Relaxed structures: V3Cr2Ru

Films of V3Cr2Ru with (110) faces were cut to different thicknesses. Each has the bulk's composition, and bare surfaces. The in-plane lattice was held at the bulk's, and all atoms relaxed.

V3Cr2Ru (P4/mmm), relaxed in PBEsol:
{"group": "P4/mmm", "cell": {"a": 2.902, "c": 8.764}, "sites": [["Cr", "2h", 0.5, 0.5, 0.1647], ["Ru", "1d", 0.5, 0.5, 0.5], ["V", "1a", 0, 0, 0], ["V", "2g", 0, 0, 0.3233]]}

The (110) surface of V3Cr2Ru (P4/mmm), 4.1 Å film, relaxed in r2SCAN:
12
Lattice="8.8123 0 0 0 4.1305 0 0 0 15.0525" pbc="T T F"
V 2.892 2.065 6.53
V 5.92 2.065 6.53
Ru 4.406 0 6.593
V 0 2.065 6.569
Cr 1.46 0 6.657
Cr 7.352 0 6.657
Cr 1.46 2.065 8.396
Cr 7.352 2.065 8.396
V 0 0 8.484
V 2.892 0 8.522
V 5.92 0 8.522
Ru 4.406 2.065 8.459

The (110) surface of V3Cr2Ru (P4/mmm), 4.1 Å film, relaxed in PBEsol:
12
Lattice="8.7635 0 0 0 4.1044 0 0 0 15.0525" pbc="T T F"
V 2.871 2.052 6.539
V 5.893 2.052 6.539
Ru 4.382 0 6.596
V 0 2.052 6.584
Cr 1.449 0 6.659
Cr 7.314 0 6.659
Cr 1.449 2.052 8.393
Cr 7.314 2.052 8.393
V 0 0 8.469
V 2.871 0 8.513
V 5.893 0 8.513
Ru 4.382 2.052 8.456

The (110) surface of V3Cr2Ru (P4/mmm), 6.2 Å film, relaxed in r2SCAN:
18
Lattice="8.8123 0 0 0 4.1305 0 0 0 17.1049" pbc="T T F"
V 0 2.065 6.545
V 2.87 2.065 6.523
V 5.943 2.065 6.523
Cr 1.446 0 6.57
Ru 4.406 0 6.57
Cr 7.367 0 6.57
V 0 0 8.552
V 2.852 0 8.552
V 5.961 0 8.552
Cr 1.464 2.065 8.552
Ru 4.406 2.065 8.552
Cr 7.348 2.065 8.552
Cr 1.446 0 10.535
Ru 4.406 0 10.535
Cr 7.367 0 10.535
V 0 2.065 10.56
V 2.87 2.065 10.582
V 5.943 2.065 10.582

The (110) surface of V3Cr2Ru (P4/mmm), 6.2 Å film, relaxed in PBEsol:
18
Lattice="8.7635 0 0 0 4.1044 0 0 0 17.1049" pbc="T T F"
V 2.851 2.052 6.53
V 5.913 2.052 6.53
Cr 1.433 0 6.585
Ru 4.382 0 6.585
Cr 7.33 0 6.585
V 0 2.052 6.557
V 0 0 8.552
V 2.835 0 8.552
V 5.928 0 8.552
Cr 1.454 2.052 8.552
Ru 4.382 2.052 8.552
Cr 7.31 2.052 8.552
Cr 1.433 0 10.52
Ru 4.382 0 10.52
Cr 7.33 0 10.52
V 0 2.052 10.548
V 2.851 2.052 10.575
V 5.913 2.052 10.575

The (110) surface of V3Cr2Ru (P4/mmm), 8.2 Å film, relaxed in r2SCAN:
24
Lattice="8.8123 0 0 0 4.1305 0 0 0 19.1574" pbc="T T F"
V 2.857 2.065 6.515
V 5.955 2.065 6.515
Cr 1.445 0 6.573
Ru 4.406 0 6.566
Cr 7.367 0 6.573
V 0 2.065 6.552
V 0 0 8.541
V 2.858 0 8.523
V 5.954 0 8.523
Cr 1.458 2.065 8.538
Cr 7.355 2.065 8.538
Ru 4.406 2.065 8.562
Cr 1.458 0 10.619
Ru 4.406 0 10.596
Cr 7.355 0 10.619
V 0 2.065 10.616
V 2.858 2.065 10.634
V 5.954 2.065 10.634
V 0 0 12.606
V 2.857 0 12.643
V 5.955 0 12.643
Cr 1.445 2.065 12.584
Ru 4.406 2.065 12.592
Cr 7.367 2.065 12.584

The (110) surface of V3Cr2Ru (P4/mmm), 8.2 Å film, relaxed in PBEsol:
24
Lattice="8.7635 0 0 0 4.1044 0 0 0 19.1574" pbc="T T F"
V 2.844 2.052 6.524
V 5.92 2.052 6.524
Cr 1.435 0 6.595
Ru 4.382 0 6.588
Cr 7.328 0 6.595
V 0 2.052 6.571
V 2.839 0 8.53
V 5.924 0 8.53
Cr 1.445 2.052 8.545
Cr 7.319 2.052 8.545
V 0 0 8.551
Ru 4.382 2.052 8.57
Cr 1.445 0 10.612
Ru 4.382 0 10.587
Cr 7.319 0 10.612
V 0 2.052 10.607
V 2.839 2.052 10.628
V 5.924 2.052 10.628
V 0 0 12.586
V 2.844 0 12.634
V 5.92 0 12.634
Cr 1.435 2.052 12.562
Ru 4.382 2.052 12.569
Cr 7.328 2.052 12.562
